Relaxed structures: Zn2SnGeP4

The amount of Cu in Zn2SnGeP4 was varied, by putting it in place of one Zn atom (site 2 of 2) in cells of 64, 40 and 16 atoms. In each cell the atoms and the lattice relaxed.

Cu substituting for Zn (site 2 of 2) in Zn2SnGeP4 (I-4), 6.25% Cu, relaxed in r2SCAN:
{"group": "I-4", "cell": {"a": 11.068, "c": 22.075}, "sites": [["Cu", "2a", 0, 0, 0], ["Ge", "2c", 0, 0.5, 0.25], ["Ge", "2d", 0, 0.5, 0.75], ["Ge", "4e", 0, 0, 0.2499], ["Ge", "8g", 0.248, 0.2484, 0.9995], ["P", "8g", 0.1156, 0.1284, 0.9426], ["P", "8g", 0.1173, 0.8708, 0.81], ["P", "8g", 0.1175, 0.8705, 0.3098], ["P", "8g", 0.1175, 0.3702, 0.8099], ["P", "8g", 0.1178, 0.3708, 0.3098], ["P", "8g", 0.1204, 0.6329, 0.9404], ["P", "8g", 0.1208, 0.1331, 0.4404], ["P", "8g", 0.1213, 0.6322, 0.4402], ["Sn", "8g", 0.0001, 0.25, 0.6248], ["Sn", "8g", 0.0018, 0.7521, 0.124], ["Zn", "2b", 0, 0, 0.5], ["Zn", "4f", 0, 0.5, 0.0001], ["Zn", "8g", 0.0002, 0.7496, 0.375], ["Zn", "8g", 0.0013, 0.2485, 0.8758], ["Zn", "8g", 0.2495, 0.2498, 0.25]]}

Cu substituting for Zn (site 2 of 2) in Zn2SnGeP4 (I-4), 6.25% Cu, relaxed in PBEsol:
{"group": "I-4", "cell": {"a": 11.014, "c": 22.009}, "sites": [["Cu", "2a", 0, 0, 0], ["Ge", "2c", 0, 0.5, 0.25], ["Ge", "2d", 0, 0.5, 0.75], ["Ge", "4e", 0, 0, 0.2498], ["Ge", "8g", 0.2479, 0.2483, 0.9994], ["P", "8g", 0.1139, 0.128, 0.9427], ["P", "8g", 0.1174, 0.8694, 0.8101], ["P", "8g", 0.1176, 0.8691, 0.3097], ["P", "8g", 0.1177, 0.3689, 0.8099], ["P", "8g", 0.1179, 0.3695, 0.3098], ["P", "8g", 0.1191, 0.6329, 0.9404], ["P", "8g", 0.1195, 0.1331, 0.4404], ["P", "8g", 0.1201, 0.632, 0.4402], ["Sn", "8g", 0.0002, 0.25, 0.6248], ["Sn", "8g", 0.002, 0.7522, 0.124], ["Zn", "2b", 0, 0, 0.5], ["Zn", "4f", 0, 0.5, 0.0001], ["Zn", "8g", 0.0002, 0.7496, 0.3751], ["Zn", "8g", 0.0015, 0.2485, 0.8758], ["Zn", "8g", 0.2495, 0.2497, 0.25]]}

Cu substituting for Zn (site 2 of 2) in Zn2SnGeP4 (I-4), 6.25% Cu, relaxed in r2SCAN+rVV10:
{"group": "I-4", "cell": {"a": 11.033, "c": 21.993}, "sites": [["Cu", "2a", 0, 0, 0], ["Ge", "2c", 0, 0.5, 0.25], ["Ge", "2d", 0, 0.5, 0.75], ["Ge", "4e", 0, 0, 0.2498], ["Ge", "8g", 0.2481, 0.2486, 0.9995], ["P", "8g", 0.1154, 0.1285, 0.9427], ["P", "8g", 0.1173, 0.8705, 0.8101], ["P", "8g", 0.1175, 0.3699, 0.8099], ["P", "8g", 0.1175, 0.8702, 0.3097], ["P", "8g", 0.1179, 0.3706, 0.3098], ["P", "8g", 0.1202, 0.6329, 0.9404], ["P", "8g", 0.1205, 0.1331, 0.4404], ["P", "8g", 0.121, 0.6322, 0.4402], ["Sn", "8g", 0.0001, 0.25, 0.6248], ["Sn", "8g", 0.0019, 0.7521, 0.124], ["Zn", "2b", 0, 0, 0.5], ["Zn", "4f", 0, 0.5, 0.0001], ["Zn", "8g", 0.0002, 0.7496, 0.375], ["Zn", "8g", 0.0013, 0.2485, 0.8759], ["Zn", "8g", 0.2495, 0.2498, 0.25]]}

Cu substituting for Zn (site 2 of 2) in Zn2SnGeP4 (I-4), 10% Cu, relaxed in r2SCAN:
{"group": "I-4", "cell": {"a": 12.38, "c": 10.998}, "sites": [["Cu", "2b", 0, 0, 0.5], ["Ge", "2a", 0, 0, 0], ["Ge", "8g", 0.1, 0.2991, 0.5011], ["P", "8g", 0.0417, 0.1495, 0.6138], ["P", "8g", 0.0455, 0.6437, 0.3806], ["P", "8g", 0.054, 0.6573, 0.8798], ["P", "8g", 0.0564, 0.1455, 0.1203], ["P", "8g", 0.2437, 0.754, 0.6196], ["Sn", "2d", 0, 0.5, 0.75], ["Sn", "8g", 0.1004, 0.8021, 0.2522], ["Zn", "2c", 0, 0.5, 0.25], ["Zn", "8g", 0.0986, 0.8009, 0.7476], ["Zn", "8g", 0.1, 0.3, 0.0004]]}

Cu substituting for Zn (site 2 of 2) in Zn2SnGeP4 (I-4), 10% Cu, relaxed in PBEsol:
{"group": "I-4", "cell": {"a": 12.315, "c": 10.973}, "sites": [["Cu", "2b", 0, 0, 0.5], ["Ge", "2a", 0, 0, 0], ["Ge", "8g", 0.0998, 0.2986, 0.5014], ["P", "8g", 0.0403, 0.1482, 0.6139], ["P", "8g", 0.046, 0.6429, 0.3805], ["P", "8g", 0.0536, 0.6583, 0.88], ["P", "8g", 0.0574, 0.1462, 0.1202], ["P", "8g", 0.2424, 0.7535, 0.6194], ["Sn", "2d", 0, 0.5, 0.75], ["Sn", "8g", 0.1007, 0.8023, 0.2519], ["Zn", "2c", 0, 0.5, 0.25], ["Zn", "8g", 0.0984, 0.8007, 0.7478], ["Zn", "8g", 0.1, 0.3001, 0.0005]]}

Cu substituting for Zn (site 2 of 2) in Zn2SnGeP4 (I-4), 10% Cu, relaxed in r2SCAN+rVV10:
{"group": "I-4", "cell": {"a": 12.34, "c": 10.96}, "sites": [["Cu", "2b", 0, 0, 0.5], ["Ge", "2a", 0, 0, 0], ["Ge", "8g", 0.1, 0.2992, 0.5011], ["P", "8g", 0.0415, 0.1495, 0.6136], ["P", "8g", 0.0456, 0.6434, 0.3806], ["P", "8g", 0.0538, 0.6576, 0.8798], ["P", "8g", 0.0566, 0.1456, 0.1204], ["P", "8g", 0.2436, 0.7539, 0.6196], ["Sn", "2d", 0, 0.5, 0.75], ["Sn", "8g", 0.1004, 0.8022, 0.2523], ["Zn", "2c", 0, 0.5, 0.25], ["Zn", "8g", 0.0986, 0.8009, 0.7475], ["Zn", "8g", 0.1, 0.2999, 0.0004]]}

Cu substituting for Zn (site 2 of 2) in Zn2SnGeP4 (I-4), 25% Cu, relaxed in r2SCAN:
16
Lattice="-2.7646 -2.7605 5.4895 -2.7646 -2.7605 -5.4895 5.5018 -5.4937 0" pbc="T T T"
Cu -0.021 -8.261 -2.739
Ge 2.744 -5.501 -2.724
P 1.267 -6.838 -1.49
P -1.336 -4.21 -1.427
Sn 2.729 -8.217 0.007
Zn 0.007 -5.517 0.001
Zn 5.481 -5.484 0.001
Sn 2.759 -2.784 0.007
P 1.27 -9.679 1.424
P -1.311 -6.843 1.424
P 4.161 -6.765 1.477
P 1.327 -4.236 1.477
Zn -2.771 -5.514 2.74
Ge -0.007 -2.754 2.739
P 1.456 -6.924 3.999
P -1.442 -4.058 4.062

Cu substituting for Zn (site 2 of 2) in Zn2SnGeP4 (I-4), 25% Cu, relaxed in PBEsol:
16
Lattice="-2.7507 -2.7472 5.4734 -2.7507 -2.7472 -5.4734 5.4713 -5.4642 0" pbc="T T T"
Cu -0.023 -8.219 -2.73
Ge 2.728 -5.472 -2.711
P 1.239 -6.807 -1.489
P -1.316 -4.188 -1.424
Sn 2.714 -8.172 0.009
Zn 0.007 -5.488 0.001
Zn 5.449 -5.456 0.001
Sn 2.742 -2.772 0.009
P 1.26 -9.643 1.419
P -1.306 -6.795 1.419
P 4.134 -6.711 1.475
P 1.322 -4.232 1.475
Zn -2.758 -5.487 2.731
Ge -0.008 -2.74 2.728
P 1.466 -6.884 3.985
P -1.449 -4.039 4.049

Cu substituting for Zn (site 2 of 2) in Zn2SnGeP4 (I-4), 25% Cu, relaxed in r2SCAN+rVV10:
16
Lattice="-2.7554 -2.7513 5.4709 -2.7554 -2.7513 -5.4709 5.4836 -5.4753 0" pbc="T T T"
Cu -0.02 -8.233 -2.728
Ge 2.735 -5.482 -2.715
P 1.26 -6.814 -1.486
P -1.329 -4.195 -1.423
Sn 2.721 -8.189 0.007
Zn 0.008 -5.497 0.001
Zn 5.462 -5.467 0.001
Sn 2.749 -2.776 0.007
P 1.265 -9.65 1.418
P -1.306 -6.817 1.418
P 4.148 -6.74 1.474
P 1.322 -4.225 1.474
Zn -2.762 -5.496 2.73
Ge -0.007 -2.744 2.729
P 1.455 -6.902 3.985
P -1.44 -4.045 4.048
